Relaxed structures: ThLa

In ThLa, every Th atom was replaced by Al, Zn, Cd or In. Each began in the structure of ThLa, and the atoms and the lattice relaxed within its symmetry.

ThLa (Pm-3m), unstable to distortion according to a learned potential, relaxed in r2SCAN (our DFT code):
{"group": "Pm-3m", "cell": {"a": 4.09}, "sites": [["La", "1a", 0, 0, 0], ["Th", "1b", 0.5, 0.5, 0.5]]}

ThLa (Pm-3m), unstable to distortion according to a learned potential, relaxed in rev-vdW-DF2 (VASP):
{"group": "Pm-3m", "cell": {"a": 4.045}, "sites": [["La", "1a", 0, 0, 0], ["Th", "1b", 0.5, 0.5, 0.5]]}

ThLa (Pm-3m), unstable to distortion according to a learned potential, relaxed in r2SCAN+SOC (our DFT code):
{"group": "Pm-3m", "cell": {"a": 4.096}, "sites": [["La", "1a", 0, 0, 0], ["Th", "1b", 0.5, 0.5, 0.5]]}

AlLa (Pm-3m), relaxed in rev-vdW-DF2 (VASP):
{"group": "Pm-3m", "cell": {"a": 3.785}, "sites": [["Al", "1b", 0.5, 0.5, 0.5], ["La", "1a", 0, 0, 0]]}

AlLa (Pm-3m), relaxed in r2SCAN+SOC (our DFT code):
{"group": "Pm-3m", "cell": {"a": 3.811}, "sites": [["Al", "1b", 0.5, 0.5, 0.5], ["La", "1a", 0, 0, 0]]}

ZnLa (Pm-3m), relaxed in rev-vdW-DF2 (VASP):
{"group": "Pm-3m", "cell": {"a": 3.73}, "sites": [["La", "1a", 0, 0, 0], ["Zn", "1b", 0.5, 0.5, 0.5]]}

CdLa (Pm-3m), relaxed in rev-vdW-DF2 (VASP):
{"group": "Pm-3m", "cell": {"a": 3.899}, "sites": [["Cd", "1b", 0.5, 0.5, 0.5], ["La", "1a", 0, 0, 0]]}

CdLa (Pm-3m), relaxed in r2SCAN+SOC (our DFT code):
{"group": "Pm-3m", "cell": {"a": 3.931}, "sites": [["Cd", "1b", 0.5, 0.5, 0.5], ["La", "1a", 0, 0, 0]]}

InLa (Pm-3m), relaxed in rev-vdW-DF2 (VASP):
{"group": "Pm-3m", "cell": {"a": 3.928}, "sites": [["In", "1b", 0.5, 0.5, 0.5], ["La", "1a", 0, 0, 0]]}

InLa (Pm-3m), held on the lattice of ThLa, relaxed in r2SCAN (our DFT code):
{"group": "Pm-3m", "cell": {"a": 4.09}, "sites": [["In", "1b", 0.5, 0.5, 0.5], ["La", "1a", 0, 0, 0]]}

InLa (Pm-3m), held on the lattice of ThLa, relaxed in PBEsol (our DFT code):
{"group": "Pm-3m", "cell": {"a": 3.992}, "sites": [["In", "1b", 0.5, 0.5, 0.5], ["La", "1a", 0, 0, 0]]}

InLa (Pm-3m), held on the lattice of ThLa, relaxed in rev-vdW-DF2 (VASP):
{"group": "Pm-3m", "cell": {"a": 4.045}, "sites": [["In", "1b", 0.5, 0.5, 0.5], ["La", "1a", 0, 0, 0]]}

InLa (Pm-3m), held on the lattice of ThLa, relaxed in r2SCAN+SOC (our DFT code):
{"group": "Pm-3m", "cell": {"a": 4.096}, "sites": [["In", "1b", 0.5, 0.5, 0.5], ["La", "1a", 0, 0, 0]]}
